Relaxed structures: CaCoOS

One point defect at a time was put into CaCoOS: Co interstitial; H interstitial. The perfect cell has 32 atoms. Its lattice was held, and the atoms relaxed.

CaCoOS (Cmc21), spin-polarized, relaxed in HSE06:
{"group": "Cmc2_1", "cell": {"a": 3.756, "b": 6.511, "c": 11.217}, "sites": [["Ca", "4a", 0, 0.1664, 0.5014], ["Co", "4a", 0, 0.4987, 0.7325], ["O", "4a", 0, 0.4996, 0.5652], ["S", "4a", 0, 0.1671, 0.8113]]}

A neutral Co interstitial in CaCoOS (Cmc21), 32-atom cell, spin-polarized, relaxed in r2SCAN:
33
Lattice="7.4807 0 0 3.7404 -6.4929 0 -3.7404 0 -10.9522" pbc="T T T"
O 3.733 -6.485 -10.256
O 7.488 -6.485 -10.256
O 1.87 -3.247 -10.249
O 5.611 -3.238 -10.225
Co 3.735 -6.484 -8.404
Co 7.486 -6.484 -8.404
Co 1.87 -3.246 -8.397
Co 5.611 -3.238 -8.372
S 0.021 -4.352 -7.578
S 3.72 -4.352 -7.578
S -1.87 -1.07 -7.576
S 1.87 -1.092 -7.642
Ca 5.611 -5.376 -5.615
Ca -0.037 -2.202 -5.612
Ca 3.778 -2.202 -5.612
Ca 1.87 -5.462 -5.215
O 5.611 -3.258 -4.815
O 1.87 -3.111 -4.738
O 0.159 -0.115 -4.721
O 3.581 -0.115 -4.721
Co 1.87 -1.05 -3.755
Co 5.611 -3.245 -2.945
Co 1.87 -3.288 -2.815
Co 3.705 -6.442 -2.735
Co 7.516 -6.442 -2.735
S 5.611 -5.384 -2.093
S 9.351 -5.395 -2.07
S 3.746 -2.157 -2.092
S 7.475 -2.157 -2.092
Ca 3.743 -4.317 -0.005
Ca 7.478 -4.317 -0.005
Ca 1.87 -1.081 -0.03
Ca 5.611 -1.084 -0.005

A neutral Co interstitial in CaCoOS (Cmc21), 32-atom cell, spin-polarized, relaxed in PBEsol:
33
Lattice="7.316 0 0 3.658 -6.3545 0 -3.658 0 -10.7304" pbc="T T T"
Ca 1.829 -1.066 -10.721
O 3.651 -6.354 -10.042
O 7.323 -6.354 -10.042
O 1.829 -3.191 -10.045
O 5.487 -3.184 -10.004
Co 3.655 -6.343 -8.198
Co 7.319 -6.343 -8.198
Co 1.829 -3.166 -8.204
Co 5.487 -3.169 -8.161
S 0.034 -4.257 -7.458
S 3.624 -4.257 -7.458
S 1.829 -1.066 -7.522
S -1.829 -1.04 -7.459
Ca 5.487 -5.238 -5.593
Ca -0.043 -2.144 -5.53
Ca 3.701 -2.144 -5.53
Ca 1.829 -5.278 -5.063
O 5.487 -3.202 -4.722
O 1.829 -2.985 -4.611
O 0.173 -0.1 -4.566
O 3.485 -0.1 -4.566
Co 1.829 -0.924 -3.693
Co 5.487 -3.23 -2.86
Co 1.829 -3.143 -2.695
Co -0.071 -0.02 -2.639
Co 3.729 -0.02 -2.639
S 5.487 -5.34 -2.145
S 9.145 -5.249 -2.091
S 3.705 -2.144 -2.096
S 7.269 -2.144 -2.096
Ca 3.654 -4.238 -0.006
Ca 7.32 -4.238 -0.006
Ca 1.829 -1.073 -0.008

A neutral Co interstitial in CaCoOS (Cmc21), 32-atom cell, spin-polarized, relaxed in HSE06:
33
Lattice="7.5126 0 0 3.7563 -6.5113 0 -3.7563 0 -11.2165" pbc="T T T"
O 3.75 -6.507 -10.499
O 7.519 -6.507 -10.499
O 1.878 -3.253 -10.488
O 5.634 -3.247 -10.479
Co 3.752 -6.506 -8.633
Co 7.517 -6.506 -8.633
Co 1.878 -3.258 -8.623
Co 5.634 -3.25 -8.613
S 1.878 -1.093 -7.776
S 0.012 -4.358 -7.723
S 3.744 -4.358 -7.723
S -1.878 -1.076 -7.723
Ca 5.634 -5.401 -5.703
Ca -0.04 -2.204 -5.723
Ca 3.796 -2.204 -5.723
Ca 1.878 -5.488 -5.408
O 5.634 -3.262 -4.921
O 0.118 -0.095 -4.865
O 3.638 -0.095 -4.865
O 1.878 -3.137 -4.835
Co 1.878 -1.098 -3.854
Co 5.634 -3.223 -3.038
Co 3.763 -6.436 -2.862
Co 7.506 -6.436 -2.862
Co 1.878 -3.349 -2.917
S 9.391 -5.451 -2.077
S 5.634 -5.35 -2.084
S 3.74 -2.163 -2.124
S 7.529 -2.163 -2.124
Ca 3.762 -4.332 -0.007
Ca 7.507 -4.332 -0.007
Ca 1.878 -1.079 -0.035
Ca 5.634 -1.089 -0.002

A neutral H interstitial in CaCoOS (Cmc21), 32-atom cell, spin-polarized, relaxed in r2SCAN:
33
Lattice="7.4807 0 0 3.7404 -6.4929 0 -3.7404 0 -10.9522" pbc="T T T"
Ca 0.036 -4.301 -10.935
Ca 3.784 -4.309 -10.937
Ca -1.829 -1.077 -10.949
O 7.505 -6.482 -10.25
O 3.781 -6.488 -10.228
O 1.905 -3.219 -10.214
O 5.645 -3.232 -10.227
Co 3.75 -6.489 -8.378
Co 1.884 -3.228 -8.362
Co 5.6 -3.24 -8.374
Co 3.733 -0.008 -8.394
S -0.014 -4.351 -7.608
S -1.877 -1.093 -7.593
S 3.748 -4.351 -7.546
S 1.869 -1.082 -7.538
Ca 1.764 -5.365 -5.592
Ca -0.006 -2.297 -5.592
Ca 3.739 -2.173 -5.44
Ca 5.553 -5.466 -5.318
O 1.854 -3.266 -4.794
O 5.619 -3.28 -4.777
O -0.182 -0.12 -4.755
O 3.736 0 -4.79
H -0.777 -0.47 -4.059
Co 7.566 -6.488 -2.9
Co 1.869 -3.265 -2.913
Co 5.649 -3.219 -2.897
Co 3.93 -6.373 -2.464
S 9.395 -5.406 -2.109
S 3.755 -2.154 -2.119
S 7.509 -2.131 -2.094
S 5.792 -5.323 -2.042
Ca 5.643 -1.072 -0.04

A neutral H interstitial in CaCoOS (Cmc21), 32-atom cell, spin-polarized, relaxed in PBEsol:
33
Lattice="7.316 0 0 3.658 -6.3545 0 -3.658 0 -10.7304" pbc="T T T"
Ca 0.039 -4.208 -10.707
Ca 3.699 -4.221 -10.719
Ca -1.781 -1.053 -10.721
O 3.699 -6.342 -10.005
O 7.35 -6.341 -10.038
O 1.868 -3.162 -9.992
O 5.52 -3.162 -10.011
Co 3.675 -6.337 -8.167
Co 1.853 -3.157 -8.153
Co 5.479 -3.157 -8.173
Co 3.665 -0.001 -8.193
S -0.014 -4.256 -7.499
S -1.824 -1.061 -7.473
S 3.682 -4.249 -7.418
S 1.843 -1.05 -7.427
Ca 1.738 -5.229 -5.537
Ca 0.017 -2.236 -5.53
Ca 3.678 -2.113 -5.353
Ca 5.42 -5.351 -5.195
O 7.333 -6.336 -4.682
O 1.832 -3.186 -4.679
O 5.523 -3.197 -4.668
O -0.213 -0.131 -4.571
H -0.925 -0.533 -4.004
Co 7.41 -6.339 -2.811
Co 1.858 -3.192 -2.824
Co 5.529 -3.167 -2.809
Co 3.781 -6.275 -2.425
S 9.185 -5.274 -2.077
S 5.632 -5.248 -2.095
S 3.693 -2.092 -2.118
S 7.36 -2.1 -2.053
Ca 5.52 -1.055 -0.006

A neutral H interstitial in CaCoOS (Cmc21), 32-atom cell, spin-polarized, relaxed in HSE06:
33
Lattice="7.5126 0 0 3.7563 -6.5113 0 -3.7563 0 -11.2165" pbc="T T T"
Ca 0.035 -4.322 -11.209
Ca 3.805 -4.321 -11.198
O 7.534 -6.506 -10.489
O 1.908 -3.227 -10.466
O 5.674 -3.241 -10.474
O 0.042 -0.002 -10.479
Co 5.621 -3.256 -8.608
Co 1.886 -3.238 -8.602
Co 0.006 -0.006 -8.615
Co 3.742 -0.016 -8.622
S -0.014 -4.362 -7.75
S 3.755 -4.364 -7.702
S -1.889 -1.099 -7.739
S 1.87 -1.085 -7.68
Ca 1.758 -5.392 -5.711
Ca -0.021 -2.308 -5.708
Ca 3.738 -2.19 -5.578
Ca 5.572 -5.476 -5.476
O 1.849 -3.284 -4.913
O 5.624 -3.295 -4.893
O -0.182 -0.117 -4.908
O 3.73 -0.006 -4.894
H -0.702 -0.424 -4.141
Co 1.862 -3.28 -3.016
Co 5.674 -3.218 -3.001
Co 3.831 -0.002 -3.002
Co 4.008 -6.367 -2.518
S 9.439 -5.43 -2.139
S 3.761 -2.172 -2.146
S 7.538 -2.133 -2.135
S 5.852 -5.308 -2.03
Ca 5.67 -1.073 -0.052
Ca 1.916 -1.079 0
